Relaxed structures from a DFT study of interstitial Al in BP (F-43m)

They can include metastable forms, forms that only their symmetry keeps from distorting, and reference structures, such as a clean host or a free molecule. Many lattices were held, and may come from another functional.

A supercell with the defect (1 Al, 32 B and 32 P atoms, charge +3), relaxed in r2SCAN:
65
Lattice="0 9.0641 0 -9.0641 0 0 0 0 9.0641" pbc="T T T"
B -2.29 2.29 0.024
B -0.024 4.557 0.024
B -6.774 6.774 0.024
B -4.508 9.04 0.024
B -6.746 2.319 0.052
B -0.052 9.012 0.052
P -3.399 1.133 1.148
P -1.142 3.408 1.141
P -7.931 5.665 1.148
P -3.399 5.665 1.138
P -5.656 7.923 1.141
P -5.632 3.432 1.166
P -1.166 7.898 1.166
P -7.931 1.133 1.25
B -2.274 0.001 2.274
B -4.524 2.265 2.274
B -0.024 2.29 2.29
B -6.799 4.54 2.274
B -2.27 4.537 2.27
B -9.063 6.791 2.274
B -4.528 6.794 2.27
B -6.774 9.04 2.29
P -5.65 1.133 3.399
P -1.148 1.133 3.399
P -7.931 3.414 3.399
P -3.399 3.405 3.399
P -5.66 5.665 3.399
P -1.138 5.665 3.399
P -7.931 7.916 3.399
P -3.399 7.926 3.399
B -4.524 0.001 4.524
B -6.774 2.29 4.508
B -2.274 2.265 4.524
B -9.063 4.54 4.524
B -4.528 4.537 4.527
B -6.799 6.791 4.524
B -2.27 6.794 4.527
B -0.024 9.04 4.508
P -7.931 1.133 5.547
P -3.399 1.133 5.65
P -1.166 3.432 5.632
P -7.931 5.665 5.65
P -5.632 7.898 5.632
P -5.656 3.408 5.656
P -3.399 5.665 5.66
P -1.142 7.923 5.656
B -0.053 2.319 6.745
B -6.746 9.012 6.746
B -4.508 2.29 6.774
B -2.274 4.54 6.799
B -6.774 4.557 6.774
B -4.524 6.791 6.799
B -0.024 6.774 6.774
B -2.29 9.04 6.774
Al -7.931 1.133 7.931
P -5.548 1.133 7.931
P -1.251 1.133 7.931
P -3.399 3.414 7.931
P -7.931 3.517 7.931
P -5.65 5.665 7.931
P -1.148 5.665 7.931
P -7.931 7.814 7.931
P -3.399 7.916 7.931
B -4.524 4.54 9.063
B -2.274 6.791 9.063

A supercell with the defect (1 Al, 108 B and 108 P atoms, charge +3), relaxed in r2SCAN:
217
Lattice="0 13.5962 0 -13.5962 0 0 0 0 13.5962" pbc="T T T"
B -6.792 2.268 0.001
B -2.299 2.292 0.027
B -4.538 4.54 0.004
B -0.026 4.565 0.026
B -11.329 6.804 0.001
B -6.795 6.801 0
B -2.273 6.804 0.004
B -9.057 9.058 0.004
B -4.535 9.061 0
B -0.001 9.058 0.001
B -11.304 11.297 0.027
B -6.792 11.323 0.004
B -9.032 13.57 0.026
B -4.538 13.595 0.001
B -11.277 2.319 0.052
B -0.055 13.541 0.055
P -7.914 1.136 1.145
P -3.418 1.129 1.146
P -5.666 3.403 1.137
P -1.145 3.41 1.145
P -12.461 5.683 1.145
P -7.924 5.672 1.138
P -3.404 5.67 1.136
P -10.193 7.931 1.137
P -5.666 7.931 1.136
P -1.138 7.931 1.138
P -12.467 10.178 1.146
P -7.927 10.192 1.136
P -3.408 10.189 1.139
P -10.186 12.452 1.145
P -5.666 12.459 1.138
P -10.16 3.436 1.17
P -1.172 12.424 1.172
P -12.465 1.132 1.257
B -2.279 0.005 2.279
B -9.053 2.261 2.277
B -4.539 2.271 2.273
B -0.027 2.292 2.299
B -11.336 4.544 2.277
B -6.796 4.535 2.268
B -2.275 4.541 2.275
B -9.062 6.8 2.268
B -4.534 6.8 2.269
B -0.004 6.804 2.273
B -11.325 9.058 2.273
B -6.796 9.062 2.269
B -2.269 9.062 2.269
B -13.591 11.317 2.279
B -9.055 11.321 2.275
B -4.534 11.327 2.269
B -11.304 13.569 2.299
B -6.792 13.592 2.273
P -10.186 1.135 3.417
P -5.666 1.132 3.405
P -1.146 1.129 3.418
P -12.461 3.411 3.417
P -7.924 3.404 3.406
P -3.404 3.402 3.404
P -10.192 5.672 3.406
P -5.665 5.667 3.402
P -1.136 5.67 3.404
P -12.464 7.931 3.405
P -7.929 7.931 3.402
P -3.402 7.93 3.402
P -10.195 10.192 3.404
P -5.666 10.194 3.402
P -1.139 10.189 3.408
P -12.467 12.45 3.418
P -7.927 12.46 3.404
P -3.408 12.457 3.408
B -4.535 0 4.535
B -11.329 2.267 4.537
B -6.795 2.267 4.534
B -2.273 2.271 4.538
B -9.061 4.535 4.533
B -4.534 4.535 4.534
B -0.004 4.54 4.538
B -11.329 6.801 4.534
B -6.797 6.799 4.532
B -2.269 6.8 4.534
B -9.061 9.063 4.534
B -4.533 9.063 4.533
B 0 9.061 4.535
B -11.325 11.323 4.538
B -6.796 11.327 4.534
B -2.269 11.327 4.534
B -9.057 13.592 4.538
B -0.001 13.595 4.538
P -12.463 1.133 5.665
P -7.926 1.133 5.665
P -3.405 1.132 5.666
P -10.193 3.403 5.664
P -5.665 3.401 5.665
P -1.137 3.403 5.666
P -12.464 5.67 5.665
P -7.928 5.668 5.665
P -3.402 5.667 5.665
P -10.195 7.931 5.665
P -5.665 7.931 5.665
P -1.136 7.931 5.666
P -12.464 10.192 5.666
P -7.929 10.194 5.665
P -3.402 10.194 5.666
P -10.193 12.459 5.666
P -5.666 12.46 5.666
P -1.138 12.459 5.665
B -11.329 -0.001 6.792
B -6.795 0 6.795
B -9.056 2.272 6.791
B -4.534 2.267 6.795
B -0.001 2.268 6.792
B -11.324 4.54 6.791
B -6.795 4.536 6.795
B -2.268 4.535 6.796
B -9.06 6.801 6.795
B -4.532 6.799 6.797
B 0 6.801 6.795
B -11.329 9.062 6.795
B -6.797 9.064 6.797
B -2.269 9.062 6.796
B -9.062 11.328 6.796
B -4.534 11.327 6.796
B -0.004 11.323 6.792
B -2.273 13.592 6.792
P -10.185 1.131 7.913
P -5.665 1.133 7.926
P -1.145 1.136 7.914
P -12.466 3.412 7.913
P -7.925 3.402 7.925
P -3.406 3.404 7.924
P -10.194 5.671 7.925
P -5.665 5.668 7.928
P -1.138 5.672 7.924
P -12.464 7.931 7.926
P -7.928 7.931 7.928
P -3.402 7.931 7.929
P -10.192 10.19 7.924
P -5.665 10.194 7.929
P -1.136 10.192 7.927
P -12.461 12.451 7.914
P -7.924 12.458 7.924
P -3.404 12.46 7.927
B -11.302 2.294 9.03
B -0.026 13.57 9.032
B -9.052 0.007 9.052
B -6.791 2.272 9.056
B -2.277 2.261 9.052
B -13.59 4.544 9.052
B -9.053 4.543 9.053
B -4.533 4.535 9.061
B -11.324 6.806 9.056
B -6.795 6.801 9.06
B -2.268 6.8 9.061
B -9.061 9.063 9.061
B -4.534 9.063 9.061
B -0.004 9.058 9.057
B -11.336 11.319 9.052
B -6.796 11.328 9.061
B -2.275 11.321 9.055
B -4.538 13.592 9.057
P -12.462 1.135 10.073
P -7.913 1.131 10.184
P -3.417 1.135 10.186
P -10.184 3.412 10.184
P -5.664 3.403 10.193
P -1.17 3.436 10.16
P -12.466 5.684 10.185
P -7.925 5.671 10.194
P -3.406 5.672 10.192
P -10.193 7.932 10.193
P -5.665 7.931 10.195
P -1.137 7.931 10.193
P -12.461 10.18 10.186
P -7.924 10.19 10.192
P -3.404 10.192 10.195
P -10.16 12.427 10.16
P -5.666 12.459 10.193
P -1.145 12.452 10.186
B -6.792 -0.001 11.329
B -9.03 2.294 11.302
B -4.537 2.267 11.329
B -0.052 2.319 11.277
B -6.791 4.54 11.324
B -2.277 4.544 11.336
B -11.302 4.566 11.302
B -9.056 6.806 11.324
B -4.534 6.801 11.329
B -0.001 6.804 11.329
B -11.329 9.059 11.329
B -6.795 9.062 11.329
B -2.273 9.058 11.325
B -9.053 11.319 11.335
B -4.539 11.323 11.325
B -0.027 11.297 11.304
B -11.277 13.544 11.277
B -2.299 13.569 11.304
Al -12.464 1.132 12.464
P -10.073 1.135 12.462
P -5.665 1.133 12.463
P -1.257 1.132 12.465
P -7.913 3.412 12.466
P -3.417 3.411 12.461
P -12.462 3.523 12.462
P -10.185 5.684 12.466
P -5.665 5.671 12.464
P -1.145 5.683 12.461
P -12.463 7.931 12.463
P -7.926 7.931 12.464
P -3.405 7.931 12.464
P -10.186 10.18 12.461
P -5.666 10.192 12.464
P -1.146 10.178 12.467
P -12.465 12.339 12.465
P -7.914 12.451 12.461
P -3.418 12.45 12.467
B -9.052 4.544 13.59
B -2.279 11.317 13.591

A supercell with the defect (1 Al, 32 B and 32 P atoms, charge +3), relaxed in HSE06 with r2SCAN's correction to the forces for the k-mesh:
65
Lattice="0 9.0329 0 -9.0329 0 0 0 0 9.0329" pbc="T T T"
B -2.281 2.285 0.023
B -0.023 4.543 0.023
B -6.749 6.752 0.023
B -4.49 9.01 0.023
B -6.721 2.312 0.051
B -0.051 8.982 0.051
P -3.389 1.128 1.145
P -1.139 3.395 1.139
P -7.905 5.645 1.145
P -3.389 5.645 1.135
P -5.638 7.894 1.139
P -7.905 1.128 1.248
P -5.613 3.42 1.164
P -1.164 7.869 1.164
B -2.264 0.003 2.264
B -4.507 2.259 2.265
B -0.023 2.285 2.281
B -6.774 4.526 2.265
B -2.261 4.523 2.261
B -9.031 6.769 2.264
B -4.511 6.772 2.261
B -6.749 9.01 2.281
P -5.632 1.128 3.389
P -1.146 1.128 3.388
P -7.905 3.401 3.389
P -3.389 3.391 3.389
P -5.642 5.644 3.389
P -1.135 5.645 3.388
P -7.905 7.888 3.388
P -3.389 7.898 3.388
B -4.507 0.002 4.507
B -6.749 2.284 4.49
B -2.265 2.259 4.507
B -9.031 4.526 4.507
B -4.511 4.522 4.511
B -6.774 6.768 4.507
B -2.261 6.772 4.51
B -0.023 9.01 4.49
P -7.905 1.128 5.529
P -3.389 1.128 5.632
P -5.638 3.395 5.638
P -1.165 3.42 5.613
P -7.905 5.644 5.632
P -3.389 5.644 5.641
P -5.613 7.868 5.613
P -1.139 7.894 5.638
B -4.491 2.284 6.749
B -0.051 2.313 6.72
B -6.749 4.542 6.749
B -0.023 6.752 6.748
B -6.721 8.982 6.72
B -2.281 9.01 6.748
B -2.265 4.526 6.774
B -4.507 6.768 6.774
Al -7.904 1.129 7.903
P -5.529 1.128 7.905
P -1.249 1.128 7.905
P -3.389 3.401 7.905
P -7.905 3.504 7.905
P -5.632 5.644 7.905
P -1.146 5.645 7.905
P -7.905 7.785 7.905
P -3.389 7.888 7.905
B -4.507 4.526 9.031
B -2.264 6.769 9.03

A supercell with the defect (1 Al, 32 B and 32 P atoms, charge +3), relaxed in PBEsol with r2SCAN's correction to the forces for the k-mesh:
65
Lattice="0 9.0421 0 -9.0421 0 0 0 0 9.0421" pbc="T T T"
B -2.284 2.287 0.023
B -0.023 4.548 0.023
B -6.756 6.758 0.023
B -4.495 9.019 0.023
B -6.727 2.316 0.052
B -0.052 8.99 0.052
P -3.392 1.129 1.147
P -1.14 3.398 1.14
P -7.913 5.65 1.147
P -3.392 5.65 1.137
P -5.644 7.902 1.14
P -5.617 3.425 1.167
P -1.167 7.875 1.167
P -7.913 1.129 1.253
B -2.267 0.002 2.267
B -4.512 2.261 2.267
B -0.023 2.287 2.284
B -6.781 4.531 2.267
B -2.263 4.527 2.263
B -9.04 6.775 2.267
B -4.515 6.779 2.263
B -6.756 9.019 2.284
P -5.637 1.129 3.392
P -1.147 1.129 3.392
P -7.913 3.405 3.392
P -3.392 3.395 3.392
P -5.647 5.65 3.392
P -1.137 5.65 3.392
P -7.913 7.895 3.392
P -3.392 7.905 3.392
B -4.512 0.003 4.512
B -6.755 2.287 4.494
B -2.267 2.261 4.511
B -9.04 4.531 4.511
B -4.515 4.527 4.515
B -6.781 6.775 4.511
B -2.263 6.779 4.515
B -0.023 9.019 4.495
P -7.913 1.129 5.531
P -3.392 1.129 5.637
P -5.644 3.399 5.643
P -1.167 3.425 5.617
P -7.913 5.65 5.637
P -3.392 5.65 5.647
P -5.617 7.876 5.617
P -1.14 7.902 5.644
B -0.052 2.316 6.726
B -6.727 8.991 6.727
B -4.495 2.287 6.755
B -6.755 4.548 6.755
B -2.267 4.531 6.781
B -4.512 6.775 6.781
B -0.023 6.758 6.755
B -2.284 9.019 6.755
Al -7.912 1.131 7.911
P -5.531 1.129 7.913
P -1.253 1.129 7.913
P -3.392 3.405 7.913
P -7.913 3.511 7.913
P -5.637 5.65 7.913
P -1.147 5.65 7.913
P -7.914 7.789 7.913
P -3.392 7.895 7.913
B -4.512 4.531 9.04
B -2.267 6.775 9.04
